Relaxed structures: Ga3Al2As5

One point defect at a time was put into Ga3Al2As5: Al vacancy (site 2 of 2); Ga vacancy (site 2 of 3); As vacancy (site 3 of 5). The perfect cell has 40 atoms. Its lattice was held, and the atoms relaxed.

Ga3Al2As5 (R3m), relaxed in PBE:
{"group": "R3m", "cell": {"a": 4.059, "c": 49.668}, "sites": [["Al", "3a", 0, 0, 0.7999], ["Al", "3a", 0, 0, 0.9999], ["As", "3a", 0, 0, 0.0499], ["As", "3a", 0, 0, 0.25], ["As", "3a", 0, 0, 0.4502], ["As", "3a", 0, 0, 0.6502], ["As", "3a", 0, 0, 0.8498], ["Ga", "3a", 0, 0, 0.2], ["Ga", "3a", 0, 0, 0.4001], ["Ga", "3a", 0, 0, 0.6]]}

A neutral Al vacancy (site 2 of 2) in Ga3Al2As5 (R3m), 40-atom cell, relaxed in PBE:
{"group": "R3m", "cell": {"a": 8.118, "c": 49.668}, "sites": [["Al", "3a", 0, 0, 0.0007], ["Al", "9b", 0.0031, 0.5016, 0.7995], ["Al", "9b", 0.1671, 0.3343, 0.3335], ["As", "3a", 0, 0, 0.0509], ["As", "3a", 0, 0, 0.2498], ["As", "3a", 0, 0, 0.4506], ["As", "3a", 0, 0, 0.6498], ["As", "3a", 0, 0, 0.8444], ["As", "9b", 0.0003, 0.5002, 0.6504], ["As", "9b", 0.0151, 0.5076, 0.4516], ["As", "9b", 0.1672, 0.3344, 0.3836], ["As", "9b", 0.1674, 0.3347, 0.183], ["As", "9b", 0.1678, 0.3355, 0.5826], ["Ga", "3a", 0, 0, 0.1995], ["Ga", "3a", 0, 0, 0.4005], ["Ga", "3a", 0, 0, 0.5992], ["Ga", "9b", 0.0003, 0.5002, 0.6001], ["Ga", "9b", 0.0018, 0.5009, 0.4018], ["Ga", "9b", 0.1717, 0.3434, 0.532]]}

A neutral Ga vacancy (site 2 of 3) in Ga3Al2As5 (R3m), 40-atom cell, relaxed in PBE:
{"group": "R3m", "cell": {"a": 8.118, "c": 49.668}, "sites": [["Al", "3a", 0, 0, 0.8003], ["Al", "3a", 0, 0, 0.9989], ["Al", "9b", 0.0004, 0.5002, 0.9999], ["Al", "9b", 0.0021, 0.501, 0.8015], ["As", "3a", 0, 0, 0.0494], ["As", "3a", 0, 0, 0.2443], ["As", "3a", 0, 0, 0.4514], ["As", "3a", 0, 0, 0.6502], ["As", "3a", 0, 0, 0.8504], ["As", "9b", 0.0009, 0.5005, 0.0501], ["As", "9b", 0.0193, 0.5096, 0.8516], ["As", "9b", 0.1671, 0.3342, 0.7839], ["As", "9b", 0.1672, 0.3345, 0.5831], ["As", "9b", 0.1677, 0.3355, 0.9829], ["Ga", "3a", 0, 0, 0.4011], ["Ga", "3a", 0, 0, 0.5997], ["Ga", "9b", 0.0049, 0.5024, 0.1996], ["Ga", "9b", 0.167, 0.3341, 0.7336], ["Ga", "9b", 0.1715, 0.3431, 0.932]]}

A neutral As vacancy (site 3 of 5) in Ga3Al2As5 (R3m), 40-atom cell, relaxed in PBE:
39
Lattice="8.1183 0 0 4.0591 -7.0307 0 -4.0591 2.3436 -16.5561" pbc="T T T"
Al 2.035 -1.176 -16.541
Al 6.066 -1.178 -16.524
As 2.037 1.182 -15.756
As 4.042 -2.367 -15.679
As -0.005 -2.348 -15.734
As -2.046 1.182 -15.741
Ga -0.007 -2.406 -13.224
Ga -2.034 1.185 -13.229
Ga 1.996 1.172 -13.246
Ga 4.009 -2.452 -13.135
As 4.04 -0.037 -12.458
As -0.018 -0.033 -12.43
As 6.105 -3.561 -12.304
As 1.945 -3.577 -12.213
Ga 4.035 -0.394 -10.046
Ga -0.007 0.063 -9.942
Ga 6.251 -3.654 -9.75
Ga 1.715 -3.701 -9.592
As 4.033 -4.645 -9.1
As 1.957 -1.204 -9.073
As 6.128 -1.196 -9.079
Al 8.196 -4.503 -6.993
Al 4.096 -4.676 -6.639
Al 2.069 -1.065 -6.605
Al 6.076 -1.095 -6.601
As 10.111 -5.756 -5.894
As 6.222 -5.723 -5.919
As 8.14 -2.262 -5.871
As 4.066 -2.317 -5.814
Ga 6.144 -5.794 -3.395
Ga 10.127 -5.803 -3.376
Ga 8.128 -2.323 -3.357
Ga 4.063 -2.317 -3.323
As 0.019 0.053 -2.579
As 2.027 -3.485 -2.47
As 6.103 -3.481 -2.483
As 4.068 0.031 -2.497
Al 4.061 -7.014 -0.058
Al 8.112 -7.026 -0.005
